Relaxed structures: Si

In pure Si, one Si atom in 64 was replaced by Mo, Ag or Pb. All runs used one cell of 64 atoms, in which the atoms and the lattice relaxed.

Mo substituting for Si in Si (Ia-3), 1 in 64, spin-polarized, relaxed in r2SCAN:
{"group": "R3", "cell": {"a": 18.836, "c": 11.451}, "sites": [["Mo", "3a", 0, 0, 0.089], ["Si", "3a", 0, 0, 0.3081], ["Si", "3a", 0, 0, 0.6519], ["Si", "3a", 0, 0, 0.8539], ["Si", "9b", 0.0001, 0.5002, 0.6498], ["Si", "9b", 0.0005, 0.5007, 0.1502], ["Si", "9b", 0.015, 0.3825, 0.8851], ["Si", "9b", 0.0152, 0.8857, 0.3768], ["Si", "9b", 0.0167, 0.3841, 0.3857], ["Si", "9b", 0.0184, 0.8837, 0.8855], ["Si", "9b", 0.0338, 0.8154, 0.2182], ["Si", "9b", 0.0344, 0.818, 0.7151], ["Si", "9b", 0.0488, 0.2019, 0.9539], ["Si", "9b", 0.0489, 0.7009, 0.9515], ["Si", "9b", 0.0505, 0.7, 0.4505], ["Si", "9b", 0.0508, 0.1986, 0.4521], ["Si", "9b", 0.1325, 0.0159, 0.6191], ["Si", "9b", 0.1348, 0.0127, 0.1254], ["Si", "9b", 0.1482, 0.4479, 0.9558], ["Si", "9b", 0.1514, 0.45, 0.452], ["Si", "9b", 0.1672, 0.8326, 0.1857], ["Si", "9b", 0.1672, 0.8325, 0.6864], ["Si", "9b", 0.1843, 0.7156, 0.2133], ["Si", "9b", 0.1855, 0.7158, 0.7202]]}

Mo substituting for Si in Si (Ia-3), 1 in 64, spin-polarized, relaxed in PBEsol:
{"group": "R3", "cell": {"a": 18.679, "c": 11.361}, "sites": [["Mo", "3a", 0, 0, 0.0744], ["Si", "3a", 0, 0, 0.294], ["Si", "3a", 0, 0, 0.6443], ["Si", "3a", 0, 0, 0.8464], ["Si", "9b", 0.0006, 0.5012, 0.15], ["Si", "9b", 0.0127, 0.8861, 0.3755], ["Si", "9b", 0.0156, 0.3836, 0.3853], ["Si", "9b", 0.0157, 0.383, 0.8853], ["Si", "9b", 0.0198, 0.8854, 0.8868], ["Si", "9b", 0.035, 0.8178, 0.2176], ["Si", "9b", 0.036, 0.8205, 0.7145], ["Si", "9b", 0.048, 0.2042, 0.957], ["Si", "9b", 0.0484, 0.7004, 0.9507], ["Si", "9b", 0.0505, 0.7, 0.4498], ["Si", "9b", 0.0517, 0.1985, 0.4534], ["Si", "9b", 0.1278, 0.0053, 0.1298], ["Si", "9b", 0.1324, 0.0148, 0.6206], ["Si", "9b", 0.151, 0.4505, 0.9578], ["Si", "9b", 0.1523, 0.4502, 0.454], ["Si", "9b", 0.1665, 0.8319, 0.9808], ["Si", "9b", 0.1674, 0.3348, 0.1869], ["Si", "9b", 0.1679, 0.8313, 0.6893], ["Si", "9b", 0.1835, 0.7149, 0.2125], ["Si", "9b", 0.1899, 0.7161, 0.7225]]}

Mo substituting for Si in Si (Ia-3), 1 in 64, spin-polarized, relaxed in r2SCAN+rVV10:
{"group": "R3", "cell": {"a": 18.795, "c": 11.431}, "sites": [["Mo", "3a", 0, 0, 0.0874], ["Si", "3a", 0, 0, 0.3069], ["Si", "3a", 0, 0, 0.651], ["Si", "3a", 0, 0, 0.8532], ["Si", "9b", 0.0001, 0.5002, 0.6495], ["Si", "9b", 0.0005, 0.5007, 0.15], ["Si", "9b", 0.0147, 0.3824, 0.8851], ["Si", "9b", 0.015, 0.8858, 0.3767], ["Si", "9b", 0.0166, 0.384, 0.3858], ["Si", "9b", 0.0183, 0.8836, 0.8854], ["Si", "9b", 0.0339, 0.8156, 0.2182], ["Si", "9b", 0.0345, 0.8182, 0.7149], ["Si", "9b", 0.0487, 0.2019, 0.9542], ["Si", "9b", 0.0488, 0.701, 0.9516], ["Si", "9b", 0.0504, 0.7, 0.4505], ["Si", "9b", 0.0508, 0.1987, 0.4523], ["Si", "9b", 0.1325, 0.0157, 0.6192], ["Si", "9b", 0.1344, 0.0123, 0.126], ["Si", "9b", 0.1483, 0.4479, 0.956], ["Si", "9b", 0.1517, 0.4502, 0.4523], ["Si", "9b", 0.1672, 0.8326, 0.1858], ["Si", "9b", 0.1673, 0.8324, 0.6867], ["Si", "9b", 0.1841, 0.7155, 0.2131], ["Si", "9b", 0.1856, 0.7157, 0.7204]]}

Ag substituting for Si in Si (Ia-3), 1 in 64, relaxed in r2SCAN:
{"group": "R3", "cell": {"a": 18.848, "c": 11.459}, "sites": [["Ag", "3a", 0, 0, 0.1198], ["Si", "3a", 0, 0, 0.3348], ["Si", "3a", 0, 0, 0.6528], ["Si", "3a", 0, 0, 0.8587], ["Si", "9b", 0.0002, 0.5007, 0.15], ["Si", "9b", 0.0003, 0.501, 0.6485], ["Si", "9b", 0.0142, 0.3817, 0.8828], ["Si", "9b", 0.0158, 0.3841, 0.3832], ["Si", "9b", 0.016, 0.8841, 0.3798], ["Si", "9b", 0.0181, 0.8843, 0.8851], ["Si", "9b", 0.0339, 0.8183, 0.7161], ["Si", "9b", 0.034, 0.8179, 0.2154], ["Si", "9b", 0.0491, 0.2026, 0.9514], ["Si", "9b", 0.0496, 0.6996, 0.9491], ["Si", "9b", 0.0499, 0.1996, 0.4516], ["Si", "9b", 0.0503, 0.6999, 0.4492], ["Si", "9b", 0.1326, 0.0159, 0.6186], ["Si", "9b", 0.1376, 0.0124, 0.122], ["Si", "9b", 0.1475, 0.4467, 0.9538], ["Si", "9b", 0.1501, 0.4492, 0.4499], ["Si", "9b", 0.1659, 0.8321, 0.6862], ["Si", "9b", 0.1668, 0.3337, 0.1845], ["Si", "9b", 0.184, 0.7165, 0.2148], ["Si", "9b", 0.187, 0.7174, 0.7191]]}

Ag substituting for Si in Si (Ia-3), 1 in 64, relaxed in PBEsol:
{"group": "R3", "cell": {"a": 18.718, "c": 11.377}, "sites": [["Ag", "3a", 0, 0, 0.1126], ["Si", "3a", 0, 0, 0.3303], ["Si", "3a", 0, 0, 0.6544], ["Si", "3a", 0, 0, 0.8636], ["Si", "9b", 0.0004, 0.5009, 0.1498], ["Si", "9b", 0.0132, 0.3814, 0.8814], ["Si", "9b", 0.0133, 0.3834, 0.3812], ["Si", "9b", 0.0149, 0.8843, 0.3796], ["Si", "9b", 0.0188, 0.8847, 0.8851], ["Si", "9b", 0.0348, 0.8198, 0.7153], ["Si", "9b", 0.0353, 0.8208, 0.2143], ["Si", "9b", 0.0483, 0.2044, 0.9521], ["Si", "9b", 0.0494, 0.6987, 0.9476], ["Si", "9b", 0.0497, 0.1998, 0.4534], ["Si", "9b", 0.0502, 0.7004, 0.4483], ["Si", "9b", 0.132, 0.0149, 0.6205], ["Si", "9b", 0.1345, 0.0077, 0.1247], ["Si", "9b", 0.1479, 0.4472, 0.9555], ["Si", "9b", 0.1493, 0.4482, 0.4499], ["Si", "9b", 0.1651, 0.8316, 0.9793], ["Si", "9b", 0.1658, 0.8306, 0.689], ["Si", "9b", 0.1668, 0.833, 0.1851], ["Si", "9b", 0.1835, 0.7161, 0.2143], ["Si", "9b", 0.1896, 0.7177, 0.72]]}

Ag substituting for Si in Si (Ia-3), 1 in 64, relaxed in r2SCAN+rVV10:
{"group": "R3", "cell": {"a": 18.812, "c": 11.436}, "sites": [["Ag", "3a", 0, 0, 0.3686], ["Si", "3a", 0, 0, 0.1094], ["Si", "3a", 0, 0, 0.584], ["Si", "3a", 0, 0, 0.9029], ["Si", "9b", 0.0002, 0.5007, 0.3999], ["Si", "9b", 0.0003, 0.5011, 0.8981], ["Si", "9b", 0.0141, 0.3817, 0.1327], ["Si", "9b", 0.0156, 0.3841, 0.6331], ["Si", "9b", 0.0158, 0.8842, 0.6297], ["Si", "9b", 0.0181, 0.8843, 0.135], ["Si", "9b", 0.034, 0.8185, 0.9659], ["Si", "9b", 0.0342, 0.8182, 0.4653], ["Si", "9b", 0.049, 0.2027, 0.2016], ["Si", "9b", 0.0495, 0.6996, 0.1991], ["Si", "9b", 0.0498, 0.1997, 0.7018], ["Si", "9b", 0.0502, 0.7, 0.6992], ["Si", "9b", 0.1325, 0.0157, 0.8689], ["Si", "9b", 0.1372, 0.012, 0.3724], ["Si", "9b", 0.1476, 0.4468, 0.2041], ["Si", "9b", 0.1502, 0.4491, 0.7], ["Si", "9b", 0.1659, 0.832, 0.9366], ["Si", "9b", 0.1668, 0.3337, 0.4347], ["Si", "9b", 0.1839, 0.7164, 0.4646], ["Si", "9b", 0.1871, 0.7174, 0.9691]]}

Pb substituting for Si in Si (Ia-3), 1 in 64, relaxed in r2SCAN:
{"group": "R3", "cell": {"a": 18.899, "c": 11.521}, "sites": [["Pb", "3a", 0, 0, 0.1489], ["Si", "3a", 0, 0, 0.3802], ["Si", "3a", 0, 0, 0.6427], ["Si", "3a", 0, 0, 0.8472], ["Si", "9b", 0.0002, 0.5008, 0.6493], ["Si", "9b", 0.0003, 0.5001, 0.1486], ["Si", "9b", 0.0014, 0.5001, 0.8513], ["Si", "9b", 0.0016, 0.5024, 0.3504], ["Si", "9b", 0.0143, 0.3809, 0.8817], ["Si", "9b", 0.0158, 0.8824, 0.3851], ["Si", "9b", 0.016, 0.3846, 0.3814], ["Si", "9b", 0.0168, 0.8841, 0.8837], ["Si", "9b", 0.0319, 0.8161, 0.7174], ["Si", "9b", 0.0329, 0.8177, 0.2163], ["Si", "9b", 0.0497, 0.7007, 0.4509], ["Si", "9b", 0.0499, 0.6993, 0.9502], ["Si", "9b", 0.0501, 0.2003, 0.45], ["Si", "9b", 0.0507, 0.2026, 0.9464], ["Si", "9b", 0.1338, 0.0166, 0.6163], ["Si", "9b", 0.1458, 0.0181, 0.1143], ["Si", "9b", 0.1468, 0.4463, 0.9524], ["Si", "9b", 0.1495, 0.4493, 0.4484], ["Si", "9b", 0.1822, 0.7171, 0.7153], ["Si", "9b", 0.1825, 0.7176, 0.2175]]}

Pb substituting for Si in Si (Ia-3), 1 in 64, relaxed in PBEsol:
{"group": "R3", "cell": {"a": 18.757, "c": 11.447}, "sites": [["Pb", "3a", 0, 0, 0.4048], ["Si", "3a", 0, 0, 0.0957], ["Si", "3a", 0, 0, 0.645], ["Si", "3a", 0, 0, 0.8871], ["Si", "9b", 0.0005, 0.5011, 0.8983], ["Si", "9b", 0.0007, 0.5002, 0.3969], ["Si", "9b", 0.0013, 0.5029, 0.6015], ["Si", "9b", 0.0015, 0.4999, 0.103], ["Si", "9b", 0.0131, 0.38, 0.1313], ["Si", "9b", 0.0134, 0.3839, 0.6306], ["Si", "9b", 0.0137, 0.8811, 0.6333], ["Si", "9b", 0.0159, 0.884, 0.1325], ["Si", "9b", 0.0321, 0.8168, 0.9668], ["Si", "9b", 0.0334, 0.8183, 0.4653], ["Si", "9b", 0.0491, 0.6999, 0.2008], ["Si", "9b", 0.0492, 0.7015, 0.7017], ["Si", "9b", 0.0496, 0.2, 0.7002], ["Si", "9b", 0.0501, 0.203, 0.1963], ["Si", "9b", 0.1336, 0.0157, 0.8671], ["Si", "9b", 0.1458, 0.0175, 0.3648], ["Si", "9b", 0.1476, 0.4466, 0.2035], ["Si", "9b", 0.1492, 0.4488, 0.6981], ["Si", "9b", 0.181, 0.7159, 0.9641], ["Si", "9b", 0.1812, 0.7171, 0.4666]]}

Pb substituting for Si in Si (Ia-3), 1 in 64, relaxed in r2SCAN+rVV10:
{"group": "R3", "cell": {"a": 18.861, "c": 11.5}, "sites": [["Pb", "3a", 0, 0, 0.1491], ["Si", "3a", 0, 0, 0.3808], ["Si", "3a", 0, 0, 0.6425], ["Si", "3a", 0, 0, 0.8474], ["Si", "9b", 0.0001, 0.5009, 0.6491], ["Si", "9b", 0.0003, 0.5001, 0.1484], ["Si", "9b", 0.0014, 0.5001, 0.8515], ["Si", "9b", 0.0016, 0.5025, 0.3507], ["Si", "9b", 0.0142, 0.3808, 0.8817], ["Si", "9b", 0.0155, 0.8822, 0.3849], ["Si", "9b", 0.0158, 0.3845, 0.3813], ["Si", "9b", 0.0166, 0.884, 0.8836], ["Si", "9b", 0.0319, 0.8162, 0.7174], ["Si", "9b", 0.033, 0.8179, 0.2161], ["Si", "9b", 0.0496, 0.7007, 0.4509], ["Si", "9b", 0.0498, 0.6993, 0.9502], ["Si", "9b", 0.0501, 0.2003, 0.4501], ["Si", "9b", 0.0507, 0.2027, 0.9464], ["Si", "9b", 0.1337, 0.0165, 0.6164], ["Si", "9b", 0.1457, 0.0179, 0.1144], ["Si", "9b", 0.147, 0.4465, 0.9526], ["Si", "9b", 0.1496, 0.4493, 0.4485], ["Si", "9b", 0.1821, 0.717, 0.7152], ["Si", "9b", 0.1823, 0.7175, 0.2174]]}
